Relaxed structures: ZrTi2Pd5

The Zr and Ti atoms of ZrTi2Pd5 were arranged in different patterns on the sites that they share. All patterns used one cell of 16 atoms with 6 of these sites, and the atoms and the lattice relaxed.

ZrTi2Pd5 (Imm2), relaxed in r2SCAN+D3(BJ):
{"group": "Imm2", "cell": {"a": 4.699, "b": 4.702, "c": 22.923}, "sites": [["Pd", "2a", 0, 0, 0.1287], ["Pd", "2a", 0, 0, 0.2523], ["Pd", "2a", 0, 0, 0.3719], ["Pd", "2a", 0, 0, 0.6265], ["Pd", "2a", 0, 0, 0.7508], ["Pd", "2a", 0, 0, 0.8698], ["Pd", "2b", 0, 0.5, 0.059], ["Pd", "2b", 0, 0.5, 0.4383], ["Pd", "2b", 0, 0.5, 0.5613], ["Pd", "2b", 0, 0.5, 0.9373], ["Ti", "2a", 0, 0, 0.4995], ["Ti", "2b", 0, 0.5, 0.3214], ["Ti", "2b", 0, 0.5, 0.6814], ["Ti", "2b", 0, 0.5, 0.8185], ["Zr", "2a", 0, 0, 0.9994], ["Zr", "2b", 0, 0.5, 0.1842]]}

ZrTi2Pd5 (I4/mmm), relaxed in PBEsol:
{"group": "I4/mmm", "cell": {"a": 4.703, "c": 22.819}, "sites": [["Pd", "4c", 0, 0.5, 0], ["Pd", "4e", 0, 0, 0.1892], ["Pd", "4e", 0, 0, 0.3073], ["Pd", "8g", 0, 0.5, 0.1246], ["Ti", "4d", 0, 0.5, 0.25], ["Ti", "4e", 0, 0, 0.0702], ["Zr", "4e", 0, 0, 0.43]]}

ZrTi2Pd5 (I4/mmm), relaxed in r2SCAN+D3(BJ):
{"group": "I4/mmm", "cell": {"a": 4.7, "c": 22.939}, "sites": [["Pd", "4c", 0, 0.5, 0], ["Pd", "4e", 0, 0, 0.1894], ["Pd", "4e", 0, 0, 0.307], ["Pd", "8g", 0, 0.5, 0.1247], ["Ti", "4d", 0, 0.5, 0.25], ["Ti", "4e", 0, 0, 0.0701], ["Zr", "4e", 0, 0, 0.43]]}

ZrTi2Pd5 (P4mm), relaxed in r2SCAN:
{"group": "P4mm", "cell": {"a": 3.344, "c": 11.533}, "sites": [["Pd", "1a", 0, 0, 0.112], ["Pd", "1a", 0, 0, 0.877], ["Pd", "1b", 0.5, 0.5, 0.246], ["Pd", "1b", 0.5, 0.5, 0.5049], ["Pd", "1b", 0.5, 0.5, 0.7446], ["Ti", "1a", 0, 0, 0.6451], ["Ti", "1b", 0.5, 0.5, 0.9966], ["Zr", "1a", 0, 0, 0.3642]]}

ZrTi2Pd5 (P4mm), relaxed in PBEsol:
{"group": "P4mm", "cell": {"a": 3.324, "c": 11.41}, "sites": [["Pd", "1a", 0, 0, 0.246], ["Pd", "1a", 0, 0, 0.5046], ["Pd", "1a", 0, 0, 0.7446], ["Pd", "1b", 0.5, 0.5, 0.1129], ["Pd", "1b", 0.5, 0.5, 0.8767], ["Ti", "1a", 0, 0, 0.9967], ["Ti", "1b", 0.5, 0.5, 0.6445], ["Zr", "1b", 0.5, 0.5, 0.3643]]}

ZrTi2Pd5 (P4/mmm), relaxed in r2SCAN:
{"group": "P4/mmm", "cell": {"a": 3.342, "c": 11.528}, "sites": [["Pd", "1a", 0, 0, 0], ["Pd", "2g", 0, 0, 0.2373], ["Pd", "2h", 0.5, 0.5, 0.3726], ["Ti", "2h", 0.5, 0.5, 0.1343], ["Zr", "1b", 0, 0, 0.5]]}

ZrTi2Pd5 (P4/mmm), relaxed in PBEsol:
{"group": "P4/mmm", "cell": {"a": 3.321, "c": 11.415}, "sites": [["Pd", "1a", 0, 0, 0], ["Pd", "2g", 0, 0, 0.2378], ["Pd", "2h", 0.5, 0.5, 0.3723], ["Ti", "2h", 0.5, 0.5, 0.1342], ["Zr", "1b", 0, 0, 0.5]]}
